Relaxed structures: Mg2SSe

One point defect at a time was put into Mg2SSe: Mg vacancy; Se vacancy; S interstitial. The perfect cell has 32 atoms. Its lattice was held, and the atoms relaxed.

A neutral Mg vacancy in Mg2SSe (P-4m2), 32-atom cell, spin-polarized, relaxed in PBEsol:
{"group": "Fmm2", "cell": {"a": 16.397, "b": 16.397, "c": 11.568}, "sites": [["Mg", "4a", 0, 0, 0.999], ["Mg", "8b", 0.25, 0.25, 0.0078], ["Mg", "8c", 0, 0.2395, 0.5071], ["Mg", "8d", 0.2481, 0, 0.5047], ["Mg", "16e", 0.1226, 0.1217, 0.2415], ["Mg", "16e", 0.1251, 0.126, 0.7438], ["S", "8d", 0.1242, 0, 0.118], ["S", "8d", 0.1316, 0, 0.6338], ["S", "16e", 0.1241, 0.249, 0.1256], ["Se", "8c", 0, 0.1056, 0.3801], ["Se", "8c", 0, 0.1322, 0.8764], ["Se", "16e", 0.2477, 0.1258, 0.3738]]}

A neutral Se vacancy in Mg2SSe (P-4m2), 32-atom cell, relaxed in PBEsol:
{"group": "I-42m", "cell": {"a": 11.594, "c": 11.568}, "sites": [["Mg", "8i", 0.11, 0.11, 0.1181], ["Mg", "8i", 0.1271, 0.1271, 0.6313], ["Mg", "16j", 0.1252, 0.3729, 0.3666], ["S", "16j", 0.0004, 0.2459, 0.2461], ["Se", "2b", 0, 0, 0.5], ["Se", "4c", 0, 0.5, 0], ["Se", "8i", 0.2448, 0.2448, 0.0013]]}

A neutral S interstitial in Mg2SSe (P-4m2), 32-atom cell, relaxed in PBEsol:
{"group": "C2", "cell": {"a": 16.378, "b": 11.594, "c": 11.568, "beta": 134.94}, "sites": [["Mg", "4c", 0.1176, 0.3784, 0.9949], ["Mg", "4c", 0.1221, 0.622, 0.244], ["Mg", "4c", 0.1224, 0.1248, 0.7373], ["Mg", "4c", 0.1255, 0.3685, 0.5097], ["Mg", "4c", 0.127, 0.1226, 0.2427], ["Mg", "4c", 0.1273, 0.8756, 0.0146], ["Mg", "4c", 0.1279, 0.8798, 0.5076], ["Mg", "4c", 0.1485, 0.6523, 0.7863], ["S", "2a", 0, 0, 0], ["S", "2a", 0, 0.5016, 0], ["S", "2b", 0, 0.998, 0.5], ["S", "4c", 0.0666, 0.4761, 0.6308], ["S", "4c", 0.2421, 0.2603, 0.2441], ["S", "4c", 0.2459, 0.7418, 0.2477], ["Se", "4c", 0.0018, 0.7575, 0.2485], ["Se", "4c", 0.0026, 0.243, 0.251], ["Se", "4c", 0.2436, 0.9981, 0.9887], ["Se", "4c", 0.2456, 0.4992, 0.5006]]}
